Ag3CuSe2 (Ibam)

This crystal was built from Ag3AuSe2 (R32) by replacing Au by Cu, then relaxing it anew from a structure of space group Ibam.

Structure relaxed by r2SCAN in our DFT code. Also run on that structure: the hybrid HSE06 (VASP). Relaxed separately: PBEsol (VASP) and the machine-learned potential PET-OMAD-S.

Computing times, on virtual CPUs of a shared AMD EPYC server
Method | k-points | One run
r2SCAN (our DFT code) | 6×6×6 | 82 s on 2 CPUs
r2SCAN (GPAW) | 6×6×6 | not given
PBEsol (VASP) | 6×6×6 | not given
HSEsol (VASP) | 3×3×3 | not given
HSE06 (VASP) | 6×6×6 | not given
PET-OMAD-S | n/a | under 1 s on 1 CPU
One run is the wall time to compute the 12-atom cell from scratch, at fixed geometry with those k-points, plus any analysis of its bands, orbitals and charges, which differs between methods. HSE06 (VASP) takes its exact exchange from every second k-point along each axis.

A machine-learned potential finds that this structure, once disturbed, distorts and gains at least 20 meV per atom.

data_Ag3CuSe2
_symmetry_space_group_name_H-M 'Ibam'
_symmetry_Int_Tables_number 72
_cell_length_a 4.735
_cell_length_b 12.918
_cell_length_c 7.988
_cell_angle_alpha 90
_cell_angle_beta 90
_cell_angle_gamma 90
loop_
_atom_site_label
_atom_site_fract_x
_atom_site_fract_y
_atom_site_fract_z
Se1 0.1733 0.1365 0
Ag1 0 0 0.25
Ag2 0 0.3358 0.25
Cu1 0 0.5 0

Property | Method and value
Band gap (eV) | r2SCAN gives 0.54, HSE06 gives 1.04, PBEsol gives 0.00
Formation energy (eV/atom) | r2SCAN gives −0.098, PBEsol gives −0.019, PET-OMAD-S gives −0.014
Volume per atom (Å³) | r2SCAN gives 20.36, PBEsol gives 18.48, PET-OMAD-S gives 18.45
Harmonic-mean electron mass (m_e) | r2SCAN gives 0.220

In r2SCAN the gap is indirect. rVV10+SOC in our DFT code has no result, as its electronic state failed the program's own checks.

At 0 K, PET-OMAD-S finds a vibration that is very soft or unstable. In r2SCAN another structure, of space group R32, lies 14 meV/atom lower.